Relaxed structures: Y2Ge2O7

In Y2Ge2O7, one Y atom in 6 was replaced by Ca, Ti or Hf. All runs used one cell of 33 atoms, in which the atoms and the lattice relaxed.

Ca substituting for Y in Y2Ge2O7 (C2/m), 1 in 6, spin-polarized, relaxed in PBEsol (VASP):
{"group": "C2", "cell": {"a": 13.256, "b": 9.245, "c": 7.627, "beta": 93.42}, "sites": [["Ca", "2b", 0, 0.9631, 0.5], ["Ge", "4c", 0.0585, 0.6685, 0.7851], ["Ge", "4c", 0.1102, 0.1632, 0.8808], ["Ge", "4c", 0.2282, 0.1682, 0.4529], ["O", "2a", 0, 0.1578, 0], ["O", "4c", 0.0087, 0.5086, 0.2724], ["O", "4c", 0.0144, 0.8234, 0.2537], ["O", "4c", 0.0591, 0.1685, 0.6631], ["O", "4c", 0.1145, 0.6594, 0.9991], ["O", "4c", 0.1531, 0.6945, 0.6348], ["O", "4c", 0.1557, 0.3233, 0.3966], ["O", "4c", 0.1662, 0.0108, 0.3834], ["O", "4c", 0.1759, 0.3206, 0.9466], ["O", "4c", 0.1773, 0.0048, 0.9359], ["O", "4c", 0.2335, 0.6656, 0.3203], ["Y", "2b", 0, 0.3586, 0.5], ["Y", "4c", 0.1662, 0.4728, 0.168], ["Y", "4c", 0.1667, 0.8579, 0.1631]]}

Ti substituting for Y in Y2Ge2O7 (C2/m), 1 in 6, spin-polarized, relaxed in PBEsol (VASP):
{"group": "C2", "cell": {"a": 13.066, "b": 8.955, "c": 7.63, "beta": 93.27}, "sites": [["Ge", "4c", 0.0676, 0.675, 0.7846], ["Ge", "4c", 0.106, 0.1607, 0.8723], ["Ge", "4c", 0.2216, 0.1649, 0.4593], ["O", "2a", 0, 0.127, 0], ["O", "4c", 0.0024, 0.8365, 0.7099], ["O", "4c", 0.0066, 0.5148, 0.2688], ["O", "4c", 0.0546, 0.1649, 0.6549], ["O", "4c", 0.1064, 0.6815, 0.0096], ["O", "4c", 0.1429, 0.0059, 0.4164], ["O", "4c", 0.1587, 0.3307, 0.3962], ["O", "4c", 0.1711, 0.326, 0.9323], ["O", "4c", 0.1806, 0.0039, 0.9313], ["O", "4c", 0.1858, 0.6249, 0.6942], ["O", "4c", 0.2211, 0.6721, 0.3288], ["Ti", "2b", 0, 0.9868, 0.5], ["Y", "2b", 0, 0.3659, 0.5], ["Y", "4c", 0.1619, 0.477, 0.1606], ["Y", "4c", 0.1647, 0.8713, 0.1735]]}

Hf substituting for Y in Y2Ge2O7 (C2/m), 1 in 6, relaxed in PBEsol (VASP):
{"group": "C2", "cell": {"a": 13.231, "b": 8.932, "c": 7.67, "beta": 94.21}, "sites": [["Ge", "4c", 0.072, 0.6729, 0.789], ["Ge", "4c", 0.1041, 0.1604, 0.8764], ["Ge", "4c", 0.2235, "1/6", 0.4547], ["Hf", "2b", 0, 0.9797, 0.5], ["O", "2a", 0, 0.1115, 0], ["O", "4c", 0.0048, 0.5143, 0.266], ["O", "4c", 0.0061, 0.835, 0.7044], ["O", "4c", 0.0533, 0.1636, 0.6556], ["O", "4c", 0.1067, 0.6872, 0.0157], ["O", "4c", 0.1458, 0.0032, 0.4185], ["O", "4c", 0.156, 0.3318, 0.3977], ["O", "4c", 0.1682, 0.328, 0.9344], ["O", "4c", 0.1825, 0.004, 0.9232], ["O", "4c", 0.1921, 0.6181, 0.708], ["O", "4c", 0.2191, 0.6762, 0.3324], ["Y", "2b", 0, 0.3704, 0.5], ["Y", "4c", 0.1606, 0.4808, 0.1653], ["Y", "4c", 0.1738, 0.8771, 0.1708]]}
